Relaxed structures: Al2O3

In Al2O3, every Al atom was replaced by Sc, Ga or In. Each began in the structure of Al2O3, and the atoms and the lattice relaxed within its symmetry.

Sc2O3 (R-3), relaxed in PBEsol:
{"group": "R-3", "cell": {"a": 5.36, "c": 14.63}, "sites": [["O", "18f", 0.0172, 0.3068, 0.5943], ["Sc", "3a", 0, 0, 0], ["Sc", "3b", 0, 0, 0.5], ["Sc", "6c", 0, 0, 0.2999]]}
